Relaxed structures: CdTiH3F3

The amount of O in CdTiH3F3 was varied, by putting it in place of one F atom (1-fold site) in cells of 32 and 16 atoms. In each cell the atoms and the lattice relaxed.

O substituting for F (1-fold site) in CdTiH3F3 (Pmmm), 8.33% O, spin-polarized, relaxed in PBEsol (VASP):
32
Lattice="7.6246 0 0 3.8123 -7.2847 0 -3.8123 0 -8.6019" pbc="T T T"
Ti 0 -3.65 -8.594
F 1.906 -3.642 -8.592
Ti 3.812 -3.635 -8.594
F 5.718 -3.642 -8.592
Ti 3.812 0 -8.46
F 3.812 -3.693 -6.778
F 0 -3.592 -6.778
F 0 0 -6.828
O 3.812 0 -6.783
Cd 3.812 0 -4.53
H 3.812 -5.437 -4.287
H 7.625 -5.445 -4.283
H 1.906 -3.642 -4.291
Cd 3.812 -3.637 -4.289
H 5.718 -3.642 -4.291
Cd 7.625 -3.648 -4.289
H 0 -1.848 -4.287
H 3.812 -1.84 -4.283
H -1.888 0 -4.294
H 1.888 0 -4.294
Cd 0 0 -4.128
F 7.625 -3.667 -1.809
F 3.812 -3.618 -1.809
F 0 0 -1.825
F 3.812 0 -1.844
H 7.625 -5.468 -0.021
H 3.812 -5.449 -0.011
H 3.812 -1.816 -0.021
H 7.625 -1.835 -0.011
F 1.931 0 -0.048
Ti 3.812 0 -0.037
F 5.693 0 -0.048

O substituting for F (1-fold site) in CdTiH3F3 (Pmmm), 16.7% O, relaxed in PBEsol (VASP):
16
Lattice="-3.8125 3.6332 0 3.8125 3.6332 0 0 3.6332 -8.5266" pbc="T T T"
Ti 0 3.633 -8.383
O 0 3.633 -6.708
F 0 7.266 -6.739
Cd 0 3.633 -4.457
H -1.897 7.266 -4.251
H 1.897 7.266 -4.251
H 0 1.814 -4.233
H 0 5.453 -4.233
Cd 0 7.266 -4.109
F 0 3.633 -1.827
F 0 7.266 -1.815
H 0 1.827 -0.027
F -1.877 3.633 -0.038
Ti 0 3.633 -0.023
F 1.877 3.633 -0.038
H 0 5.44 -0.027
